Crystal record: Zr3TiF8 (R3m)

Zr3TiF8 was derived from TiCl2 (R3m) by replacing Cl by F, then replacing 75% of the Ti by Zr in an ordered pattern.

The geometry is from HSE06+D3 (VASP, 520 eV cutoff) under symmetry constraints. Single-point runs followed with RPA@r2SCAN (VASP). Values from r2SCAN+D3(BJ) (our DFT code) follow a separate relaxation.

Computing times, on virtual CPUs of a shared AMD EPYC server
Method | k-points | One run
HSE06+D3 (VASP) | 2×2×2 | not given
r2SCAN+D3(BJ) (our DFT code) | 6×6×6 | 59 s on 1 CPU
r2SCAN+rVV10 (VASP) | 6×6×6 | not given
DD-PBE0 (our DFT code) | 3×3×3 | 40 s on 1 CPU
RPA@r2SCAN (VASP) | n/a | not given
One run is the wall time to compute the 12-atom cell from scratch, at fixed geometry with those k-points, plus any analysis of its bands, orbitals and charges, which differs between methods. One run of DD-PBE0 (our DFT code) leaves out the run for its permittivity. Semilocal runs correct the energies, forces and stresses of HSE06+D3 (VASP) for a coarse k-mesh, and a single run's time leaves them out. The RPA's time for a cell covers about twenty starts of its program, on the primitive cell and several k-meshes, which count as one run.

The RPA's numerical error is about 5 meV per atom in a crystal with a clear gap and 15 in one without, or at times three times that, so it doesn't resolve smaller differences. HSE06+D3 (VASP): In tests on layered crystals, this functional mostly had a layer's own lattice within 1%, but put the layers 2 to 3% too far apart. The HSE06+D3 k-mesh is coarse, which can put its gap about 0.1 eV off.

The crystal is trigonal (R3m). Its primitive cell in extended XYZ format, in Å:
12
Lattice="6.0264 0 0 -3.0132 -5.219 0 0 -3.4793 -5.0976" pbc="T T T"
F 0.045 -5.245 -3.766
F 1.507 -2.61 -3.72
F 2.969 -5.245 -3.766
F 1.507 -7.777 -3.766
F 1.507 -4.3 -1.329
F 2.97 -1.764 -1.329
F -1.507 -4.349 -1.389
F 0.043 -1.764 -1.329
Zr 6.021 -0.003 -0.001
Zr 4.52 -2.604 -0.001
Zr 3.018 -0.003 -0.001
Ti 1.507 -2.61 -0.001

Property | Method and value
Band gap (eV) | HSE06+D3 gives 2.31, r2SCAN+D3(BJ) gives 1.65
Formation energy (eV/atom) | r2SCAN+D3(BJ) gives −3.129, RPA@r2SCAN gives −2.910
Volume per atom (Å³) | HSE06+D3 gives 13.36, r2SCAN+D3(BJ) gives 13.14
Harmonic-mean hole mass (m_e) | r2SCAN+D3(BJ) gives 1.18

In HSE06+D3 the gap is indirect.

At 0 K, HSE06+D3 finds no imaginary vibration at the zone centre. Its HSE06+D3 energy of mixing from TiF2 and ZrF2 in the R3m structure is +13 meV/atom. In RPA@r2SCAN (VASP), at the HSE06+D3 geometry, this crystal's energy of mixing from TiF2 and ZrF2 in the R3m structure is 16.8 meV/atom.